Relaxed structures: Sc10Ge3Te3

In Sc10Ge3Te3, one Ge atom in 9 was replaced by Al or As. All runs used one cell of 48 atoms, in which the atoms and the lattice relaxed.

Sc10Ge3Te3 (P31m), relaxed in r2SCAN:
{"group": "P31m", "cell": {"a": 8.218, "c": 5.824}, "sites": [["Ge", "3c", 0, 0.6155, 0.9999], ["Sc", "2b", "1/3", "2/3", 0.24], ["Sc", "2b", "1/3", "2/3", 0.7601], ["Sc", "3c", 0, 0.2471, 0.9999], ["Sc", "3c", 0, 0.7524, 0.5002], ["Te", "3c", 0, 0.3899, 0.5]]}

Sc10Ge3Te3 (P31m), relaxed in PBEsol:
{"group": "P31m", "cell": {"a": 8.144, "c": 5.733}, "sites": [["Ge", "3c", 0, 0.3863, 0.0001], ["Sc", "2b", "1/3", "2/3", 0.2408], ["Sc", "2b", "1/3", "2/3", 0.7592], ["Sc", "3c", 0, 0.2463, 0.4999], ["Sc", "3c", 0, 0.7537, 0.0001], ["Te", "3c", 0, 0.6085, 0.5]]}

Sc10Ge3Te3 (P31m), relaxed in HSE06:
{"group": "P31m", "cell": {"a": 8.189, "c": 5.824}, "sites": [["Ge", "3c", 0, 0.3869, 0.0003], ["Sc", "2b", "1/3", "2/3", 0.2409], ["Sc", "2b", "1/3", "2/3", 0.759], ["Sc", "3c", 0, 0.2476, 0.4996], ["Sc", "3c", 0, 0.7532, 0.0001], ["Te", "3c", 0, 0.6088, 0.5001]]}

Al substituting for Ge in Sc10Ge3Te3 (P31m), 1 in 9, relaxed in r2SCAN:
48
Lattice="4.1068 -7.1131 -5.8369 -8.2331 -0.0115 -5.8367 4.1266 7.1243 -5.8367" pbc="T T T"
Sc -1.022 -1.77 -14.589
Sc 2.044 0 -14.589
Sc -0.998 1.729 -14.574
Sc -3.107 -5.37 -11.675
Ge -1.57 -2.731 -11.669
Sc 1.017 -1.762 -11.675
Sc -2.03 0.003 -11.67
Ge 3.15 -0.006 -11.669
Sc 6.204 0.006 -11.675
Sc 1.013 1.759 -11.67
Ge -1.581 2.739 -11.674
Sc -3.093 5.357 -11.672
Sc 0.001 -4.731 -10.273
Sc 4.096 -2.366 -10.273
Sc -4.082 -2.345 -10.274
Sc -4.102 2.368 -10.272
Sc 4.072 2.363 -10.274
Sc 0 4.737 -10.272
Te -2.521 -4.344 -8.76
Sc -1.009 -1.764 -8.773
Sc 2.032 -0.008 -8.773
Te 5.023 0.011 -8.76
Sc -1.016 1.761 -8.752
Te -2.506 4.34 -8.752
Te 1.618 -2.803 -8.672
Te -3.204 0 -8.736
Te 1.602 2.774 -8.736
Sc -0.042 -4.772 -7.24
Sc -4.144 -2.381 -7.236
Sc 4.154 -2.349 -7.24
Sc -4.119 2.374 -7.236
Sc 4.134 2.398 -7.236
Sc 0.003 4.755 -7.236
Al 2.496 -4.323 -5.835
Ge -1.604 -2.741 -5.841
Sc 0.982 -1.701 -5.836
Ge -5.064 -0.008 -5.836
Sc -2.042 -0.004 -5.836
Ge 3.175 0.019 -5.841
Sc 1.024 1.767 -5.836
Ge -1.579 2.735 -5.836
Ge 2.539 4.382 -5.836
Te 1.619 -2.804 -3.007
Sc -1.011 -1.774 -2.906
Te -3.207 -0.011 -2.933
Sc 2.042 -0.011 -2.906
Sc -0.996 1.725 -2.939
Te 1.613 2.772 -2.933

Al substituting for Ge in Sc10Ge3Te3 (P31m), 1 in 9, relaxed in PBEsol:
48
Lattice="4.0715 -7.0521 -5.7451 -8.1598 -0.0098 -5.7448 4.0884 7.0617 -5.7448" pbc="T T T"
Sc -1.007 -1.744 -14.359
Sc 2.014 0 -14.359
Sc -0.986 1.708 -14.335
Sc -3.076 -5.333 -11.492
Ge -1.565 -2.721 -11.486
Sc 1.006 -1.742 -11.489
Sc -2.005 0.002 -11.486
Ge 3.139 -0.005 -11.486
Sc 6.156 -0.002 -11.492
Sc 1.001 1.738 -11.486
Ge -1.574 2.726 -11.489
Sc -3.068 5.314 -11.491
Sc 0.004 -4.692 -10.106
Sc -4.046 -2.321 -10.106
Sc 4.061 -2.349 -10.106
Sc -4.068 2.347 -10.105
Sc 4.033 2.344 -10.106
Sc 0.001 4.696 -10.105
Te -2.494 -4.296 -8.626
Sc -0.996 -1.74 -8.63
Te -3.187 0.002 -8.599
Sc 2.004 -0.007 -8.63
Te 4.967 0.011 -8.626
Sc -1.003 1.737 -8.613
Te 1.592 2.761 -8.599
Te -2.479 4.293 -8.616
Te 1.609 -2.787 -8.538
Sc -0.046 -4.729 -7.132
Sc -4.104 -2.361 -7.128
Sc 4.118 -2.325 -7.132
Sc -4.081 2.355 -7.127
Sc 4.096 2.374 -7.128
Sc 0.001 4.711 -7.127
Ge -1.594 -2.727 -5.75
Ge 3.159 0.017 -5.75
Al 2.471 -4.28 -5.744
Sc 0.967 -1.675 -5.744
Ge -5.003 -0.008 -5.744
Sc -2.018 -0.003 -5.745
Sc 1.012 1.746 -5.745
Ge -1.572 2.723 -5.746
Ge 2.508 4.329 -5.744
Te 1.609 -2.787 -2.955
Sc -0.998 -1.749 -2.864
Te -3.19 -0.01 -2.884
Sc 2.014 -0.01 -2.864
Sc -0.983 1.702 -2.904
Te 1.604 2.758 -2.884

Al substituting for Ge in Sc10Ge3Te3 (P31m), 1 in 9, relaxed in HSE06:
48
Lattice="4.0941 -7.0912 -5.8383 -8.2024 -0.0085 -5.8379 4.1086 7.0992 -5.8379" pbc="T T T"
Sc -1.019 -1.763 -14.589
Sc 2.036 0.001 -14.589
Sc -0.994 1.722 -14.564
Sc -3.095 -5.355 -11.678
Ge -1.572 -2.737 -11.672
Sc 1.014 -1.757 -11.684
Sc -2.023 0.001 -11.67
Ge 3.156 -0.007 -11.672
Sc 6.185 0.003 -11.678
Sc 1.01 1.752 -11.67
Ge -1.583 2.741 -11.677
Sc -3.084 5.341 -11.668
Sc 0 -4.712 -10.269
Sc 4.081 -2.356 -10.269
Sc -4.061 -2.336 -10.272
Sc 4.054 2.349 -10.272
Sc -4.078 2.367 -10.27
Sc -0.011 4.715 -10.27
Te -2.504 -4.319 -8.757
Sc -1.006 -1.755 -8.78
Sc 2.023 -0.006 -8.78
Te 4.992 0.009 -8.757
Sc -1.016 1.759 -8.759
Te 1.617 -2.801 -8.67
Te -3.204 0.002 -8.731
Te 1.601 2.775 -8.731
Te -2.494 4.319 -8.749
Sc -0.035 -4.762 -7.246
Sc -4.136 -2.375 -7.245
Sc 4.142 -2.35 -7.246
Sc -4.112 2.371 -7.244
Sc 4.125 2.394 -7.245
Sc 0.002 4.746 -7.244
Al 2.482 -4.299 -5.835
Ge -1.607 -2.749 -5.84
Sc 0.981 -1.699 -5.837
Ge -5.024 -0.006 -5.838
Sc -2.033 -0.004 -5.839
Ge 3.184 0.018 -5.84
Sc 1.02 1.759 -5.839
Ge -1.584 2.743 -5.836
Ge 2.517 4.348 -5.838
Te 1.618 -2.803 -3.017
Sc -1.007 -1.766 -2.907
Te -3.205 -0.011 -2.946
Sc 2.032 -0.011 -2.907
Sc -0.992 1.718 -2.949
Te 1.612 2.77 -2.946

As substituting for Ge in Sc10Ge3Te3 (P31m), 1 in 9, relaxed in r2SCAN:
48
Lattice="4.1106 -7.1197 -5.8118 -8.2193 0.0012 -5.812 4.1086 7.1188 -5.812" pbc="T T T"
Sc -1.018 -1.761 -14.531
Sc 2.035 0.001 -14.531
Sc -1.026 1.778 -14.539
Sc -3.073 -5.355 -11.623
Ge -1.58 -2.738 -11.622
Sc 1.016 -1.76 -11.62
Sc -2.032 0 -11.629
Ge 3.161 -0.001 -11.622
Sc 6.174 -0.016 -11.623
Sc 1.016 1.76 -11.629
Ge -1.58 2.737 -11.628
Sc -3.097 5.364 -11.626
Sc 0 -4.748 -10.225
Sc -4.111 -2.375 -10.229
Sc 4.112 -2.374 -10.225
Sc -4.111 2.374 -10.232
Sc 4.113 2.373 -10.229
Sc -0.001 4.747 -10.232
Sc 3.085 -5.343 -8.709
Te -2.507 -4.345 -8.72
Te 1.598 -2.767 -8.727
Sc -1.024 -1.766 -8.716
Te -3.205 0.001 -8.722
Sc 2.041 0.004 -8.716
Te 5.017 -0.001 -8.72
Sc -1.019 1.765 -8.721
Te 1.602 2.777 -8.722
Te -2.508 4.344 -8.719
Sc 0.003 -4.745 -7.205
Sc -4.106 -2.373 -7.213
Sc 4.108 -2.375 -7.205
Sc -4.109 2.373 -7.205
Sc 4.108 2.369 -7.213
Sc 0 4.745 -7.205
As 2.546 -4.41 -5.81
Ge -1.577 -2.735 -5.812
Sc 1.019 -1.766 -5.812
Ge -5.059 -0.001 -5.81
Sc -2.031 0.001 -5.808
Ge 3.157 -0.002 -5.812
Sc 1.015 1.759 -5.808
Ge -1.58 2.736 -5.807
Ge 2.53 4.381 -5.81
Te 1.597 -2.766 -2.894
Sc -1.023 -1.761 -2.911
Te -3.206 0.001 -2.901
Sc 2.036 0.006 -2.911
Te 1.602 2.777 -2.901

As substituting for Ge in Sc10Ge3Te3 (P31m), 1 in 9, relaxed in PBEsol:
48
Lattice="4.073 -7.0546 -5.7229 -8.1427 0.002 -5.723 4.0696 7.0527 -5.723" pbc="T T T"
Sc -1.004 -1.736 -14.309
Sc 2.005 0.001 -14.309
Sc -1.012 1.752 -14.324
Sc -2.008 0 -11.451
Sc 1.004 1.739 -11.451
Ge -1.573 2.725 -11.45
Sc -3.05 -5.31 -11.445
Ge -1.573 -2.726 -11.445
Sc 1.003 -1.738 -11.444
Ge 3.147 0 -11.445
Sc 6.123 -0.014 -11.445
Sc -3.072 5.32 -11.446
Sc -0.001 -4.705 -10.064
Sc -4.076 -2.357 -10.068
Sc 4.075 -2.352 -10.064
Sc -4.073 2.353 -10.07
Sc 4.079 2.351 -10.068
Sc -0.001 4.703 -10.07
Te -2.476 -4.294 -8.583
Te 1.588 -2.751 -8.599
Sc -1.009 -1.74 -8.582
Te -3.189 0.001 -8.589
Sc 2.011 0.004 -8.582
Te 4.956 -0.003 -8.583
Sc -1.004 1.739 -8.588
Te 1.594 2.762 -8.589
Te -2.479 4.293 -8.585
Sc 0.009 -4.699 -7.099
Sc 4.065 -2.358 -7.099
Sc -4.067 -2.35 -7.106
Sc 4.068 2.347 -7.106
Sc -4.071 2.35 -7.1
Sc 0 4.701 -7.1
As 2.514 -4.355 -5.721
Ge -1.569 -2.724 -5.723
Sc 1.011 -1.751 -5.723
Ge -4.997 0 -5.722
Sc -2.004 0.001 -5.719
Ge 3.143 -0.003 -5.723
Sc 1.001 1.736 -5.719
Ge -1.573 2.725 -5.719
Ge 2.498 4.328 -5.722
Sc -1.007 -1.734 -2.865
Te -3.189 0.002 -2.858
Sc 2.005 0.005 -2.865
Te 1.593 2.763 -2.858
Te 1.588 -2.751 -2.845
Sc -1.012 1.752 -2.844

As substituting for Ge in Sc10Ge3Te3 (P31m), 1 in 9, relaxed in HSE06:
48
Lattice="4.0953 -7.0932 -5.809 -8.192 -0.0005 -5.8094 4.0964 7.0942 -5.8094" pbc="T T T"
Sc -1.014 -1.756 -14.524
Sc 2.028 0.001 -14.524
Sc -1.022 1.771 -14.538
Sc -3.066 -5.337 -11.617
Ge -1.586 -2.746 -11.616
Sc 1.011 -1.751 -11.614
Sc -2.023 0.001 -11.624
Ge 3.171 0 -11.616
Sc 6.155 -0.013 -11.617
Sc 1.011 1.753 -11.624
Ge -1.585 2.745 -11.621
Sc -3.087 5.347 -11.621
Sc -0.003 -4.731 -10.213
Sc -4.098 -2.371 -10.218
Sc 4.099 -2.363 -10.213
Sc -4.099 2.367 -10.222
Sc 4.102 2.363 -10.218
Sc 0 4.733 -10.222
Sc 3.074 -5.324 -8.7
Te -2.494 -4.323 -8.712
Te 1.597 -2.766 -8.723
Sc -1.021 -1.761 -8.714
Te -3.205 0.001 -8.718
Sc 2.036 0.004 -8.714
Te 4.991 -0.001 -8.712
Sc -1.015 1.758 -8.719
Te 1.602 2.776 -8.718
Te -2.492 4.317 -8.714
Sc 0.003 -4.729 -7.207
Sc -4.092 -2.365 -7.217
Sc 4.094 -2.367 -7.207
Sc -4.097 2.363 -7.208
Sc 4.094 2.362 -7.217
Sc 0.002 4.73 -7.208
As 2.525 -4.374 -5.807
Ge -1.582 -2.744 -5.808
Sc 1.015 -1.758 -5.809
Ge -5.023 -0.001 -5.807
Sc -2.022 0.001 -5.805
Ge 3.167 -0.002 -5.808
Sc 1.01 1.752 -5.805
Ge -1.584 2.744 -5.804
Ge 2.512 4.349 -5.807
Te 1.597 -2.766 -2.892
Sc -1.019 -1.753 -2.91
Te -3.206 0.001 -2.9
Sc 2.027 0.006 -2.91
Te 1.602 2.776 -2.9
